Relaxed structures: Fe2Al3Si

In Fe2Al3Si, one Al atom in 12 was replaced by Ga or Ge. All runs used one cell of 24 atoms, in which the atoms and the lattice relaxed.

Fe2Al3Si (Fd-3m), relaxed in OFR2 (VASP):
{"group": "Fd-3m", "origin": 2, "cell": {"a": 10.649}, "sites": [["Al", "48f", 0.0773, 0.375, 0.875], ["Fe", "32e", 0.0355, 0.0355, 0.2145], ["Si", "16c", 0, 0, 0]]}

Fe2Al3Si (Fd-3m), relaxed in LDA (CP2K):
{"group": "Fd-3m", "origin": 2, "cell": {"a": 10.543}, "sites": [["Al", "48f", 0.0762, 0.375, 0.875], ["Fe", "32e", 0.0352, 0.0352, 0.2148], ["Si", "16c", 0, 0, 0]]}

Ga substituting for Al in Fe2Al3Si (Fd-3m), 1 in 12, relaxed in r2SCAN (our DFT code):
{"group": "Imm2", "cell": {"a": 7.538, "b": 7.541, "c": 10.677}, "sites": [["Al", "2a", 0, 0, 0.203], ["Al", "2a", 0, 0, 0.7978], ["Al", "2b", 0, 0.5, 0.0477], ["Al", "8e", 0.2025, 0.2025, 0.0003], ["Al", "8e", 0.203, 0.2964, 0.2495], ["Fe", "4c", 0.1782, 0.5, 0.661], ["Fe", "4c", 0.1788, 0, 0.5897], ["Fe", "4d", 0, 0.1784, 0.4109], ["Fe", "4d", 0, 0.3212, 0.8398], ["Ga", "2b", 0, 0.5, 0.4477], ["Si", "4c", 0.2497, 0, 0.3751], ["Si", "4d", 0, 0.2493, 0.6259]]}

Ga substituting for Al in Fe2Al3Si (Fd-3m), 1 in 12, relaxed in PBEsol (our DFT code):
{"group": "Imm2", "cell": {"a": 7.533, "b": 7.533, "c": 10.67}, "sites": [["Al", "2a", 0, 0, 0.2015], ["Al", "2a", 0, 0, 0.7992], ["Al", "2b", 0, 0.5, 0.0491], ["Al", "8e", 0.2011, 0.2009, 0.0003], ["Al", "8e", 0.2015, 0.2981, 0.2496], ["Fe", "4c", 0.1787, 0.5, 0.6608], ["Fe", "4c", 0.1793, 0, 0.5898], ["Fe", "4d", 0, 0.179, 0.4107], ["Fe", "4d", 0, 0.3208, 0.84], ["Ga", "2b", 0, 0.5, 0.4462], ["Si", "4c", 0.2496, 0, 0.375], ["Si", "4d", 0, 0.2493, 0.6259]]}

Ga substituting for Al in Fe2Al3Si (Fd-3m), 1 in 12, relaxed in OFR2 (VASP):
{"group": "Imm2", "cell": {"a": 7.525, "b": 7.526, "c": 10.658}, "sites": [["Al", "2a", 0, 0, 0.2026], ["Al", "2a", 0, 0, 0.7983], ["Al", "2b", 0, 0.5, 0.0482], ["Al", "8e", 0.2021, 0.202, 0.0003], ["Al", "8e", 0.2025, 0.297, 0.2495], ["Fe", "4c", 0.1786, 0.5, 0.6607], ["Fe", "4c", 0.1792, 0, 0.5898], ["Fe", "4d", 0, 0.179, 0.4107], ["Fe", "4d", 0, 0.3209, 0.84], ["Ga", "2b", 0, 0.5, 0.4472], ["Si", "4c", 0.2497, 0, 0.3751], ["Si", "4d", 0, 0.2494, 0.6259]]}

Ga substituting for Al in Fe2Al3Si (Fd-3m), 1 in 12, relaxed in HSE06 (our DFT code):
{"group": "Imm2", "cell": {"a": 7.507, "b": 7.518, "c": 10.636}, "sites": [["Al", "2a", 0, 0, 0.2015], ["Al", "2a", 0, 0, 0.7979], ["Al", "2b", 0, 0.5, 0.9516], ["Al", "8e", 0.2017, 0.2019, 0.9995], ["Al", "8e", 0.2022, 0.2972, 0.7506], ["Fe", "4c", 0.1775, 0.5, 0.3385], ["Fe", "4c", 0.1781, 0, 0.4105], ["Fe", "4d", 0, 0.1773, 0.5891], ["Fe", "4d", 0, 0.3218, 0.1604], ["Ga", "2b", 0, 0.5, 0.5533], ["Si", "4c", 0.2495, 0, 0.625], ["Si", "4d", 0, 0.2495, 0.3742]]}

Ga substituting for Al in Fe2Al3Si (Fd-3m), 1 in 12, relaxed in LDA (CP2K):
{"group": "Imm2", "cell": {"a": 7.451, "b": 7.456, "c": 10.554}, "sites": [["Al", "2a", 0, 0, 0.2015], ["Al", "2a", 0, 0, 0.7994], ["Al", "2b", 0, 0.5, 0.0493], ["Al", "8e", 0.2009, 0.2011, 0.0004], ["Al", "8e", 0.2015, 0.298, 0.2496], ["Fe", "4c", 0.1792, 0.5, 0.6604], ["Fe", "4c", 0.1799, 0, 0.5902], ["Fe", "4d", 0, 0.1791, 0.4105], ["Fe", "4d", 0, 0.3203, 0.8403], ["Ga", "2b", 0, 0.5, 0.4454], ["Si", "4c", 0.2498, 0, 0.375], ["Si", "4d", 0, 0.2491, 0.626]]}

Ge substituting for Al in Fe2Al3Si (Fd-3m), 1 in 12, relaxed in r2SCAN (our DFT code):
{"group": "Imm2", "cell": {"a": 7.521, "b": 7.549, "c": 10.712}, "sites": [["Al", "2a", 0, 0, 0.2012], ["Al", "2a", 0, 0, 0.7965], ["Al", "2b", 0, 0.5, 0.4529], ["Al", "8e", 0.2037, 0.2014, 0.9998], ["Al", "8e", 0.2046, 0.2963, 0.2519], ["Fe", "4c", 0.1789, 0.5, 0.6599], ["Fe", "4c", 0.1841, 0, 0.5903], ["Fe", "4d", 0, 0.1795, 0.4107], ["Fe", "4d", 0, 0.3228, 0.8413], ["Ge", "2b", 0, 0.5, 0.0435], ["Si", "4c", 0.2459, 0, 0.3721], ["Si", "4d", 0, 0.2484, 0.6255]]}

Ge substituting for Al in Fe2Al3Si (Fd-3m), 1 in 12, relaxed in PBEsol (our DFT code):
{"group": "Imm2", "cell": {"a": 7.511, "b": 7.544, "c": 10.703}, "sites": [["Al", "2a", 0, 0, 0.1996], ["Al", "2a", 0, 0, 0.7983], ["Al", "2b", 0, 0.5, 0.4516], ["Al", "8e", 0.202, 0.1995, 0.9998], ["Al", "8e", 0.2024, 0.2981, 0.2517], ["Fe", "4c", 0.1792, 0.5, 0.6598], ["Fe", "4c", 0.1853, 0, 0.5901], ["Fe", "4d", 0, 0.1798, 0.4106], ["Fe", "4d", 0, 0.3221, 0.8415], ["Ge", "2b", 0, 0.5, 0.0455], ["Si", "4c", 0.2461, 0, 0.372], ["Si", "4d", 0, 0.2482, 0.6256]]}

Ge substituting for Al in Fe2Al3Si (Fd-3m), 1 in 12, relaxed in OFR2 (VASP):
{"group": "Imm2", "cell": {"a": 7.508, "b": 7.536, "c": 10.694}, "sites": [["Al", "2a", 0, 0, 0.2003], ["Al", "2a", 0, 0, 0.797], ["Al", "2b", 0, 0.5, 0.4524], ["Al", "8e", 0.2033, 0.2007, 0.9998], ["Al", "8e", 0.204, 0.2969, 0.2519], ["Fe", "4c", 0.1792, 0.5, 0.6597], ["Fe", "4c", 0.1849, 0, 0.5904], ["Fe", "4d", 0, 0.18, 0.4105], ["Fe", "4d", 0, 0.3222, 0.8415], ["Ge", "2b", 0, 0.5, 0.0441], ["Si", "4c", 0.2458, 0, 0.372], ["Si", "4d", 0, 0.2484, 0.6255]]}

Ge substituting for Al in Fe2Al3Si (Fd-3m), 1 in 12, relaxed in HSE06 (our DFT code):
{"group": "Imm2", "cell": {"a": 7.497, "b": 7.515, "c": 10.672}, "sites": [["Al", "2a", 0, 0, 0.2], ["Al", "2a", 0, 0, 0.7975], ["Al", "2b", 0, 0.5, 0.4523], ["Al", "8e", 0.2031, 0.2012, 0.9995], ["Al", "8e", 0.2036, 0.2976, 0.2518], ["Fe", "4c", 0.1787, 0.5, 0.6602], ["Fe", "4c", 0.1822, 0, 0.5905], ["Fe", "4d", 0, 0.1791, 0.411], ["Fe", "4d", 0, 0.3241, 0.8413], ["Ge", "2b", 0, 0.5, 0.0437], ["Si", "4c", 0.2456, 0, 0.3719], ["Si", "4d", 0, 0.2483, 0.6257]]}

Ge substituting for Al in Fe2Al3Si (Fd-3m), 1 in 12, relaxed in LDA (CP2K):
{"group": "Imm2", "cell": {"a": 7.431, "b": 7.461, "c": 10.59}, "sites": [["Al", "2a", 0, 0, 0.1994], ["Al", "2a", 0, 0, 0.7982], ["Al", "2b", 0, 0.5, 0.4514], ["Al", "8e", 0.202, 0.1994, 0.9997], ["Al", "8e", 0.2026, 0.2981, 0.2518], ["Fe", "4c", 0.1797, 0.5, 0.6595], ["Fe", "4c", 0.1859, 0, 0.5904], ["Fe", "4d", 0, 0.1804, 0.4104], ["Fe", "4d", 0, 0.3215, 0.8418], ["Ge", "2b", 0, 0.5, 0.0458], ["Si", "4c", 0.2459, 0, 0.3718], ["Si", "4d", 0, 0.2481, 0.6256]]}
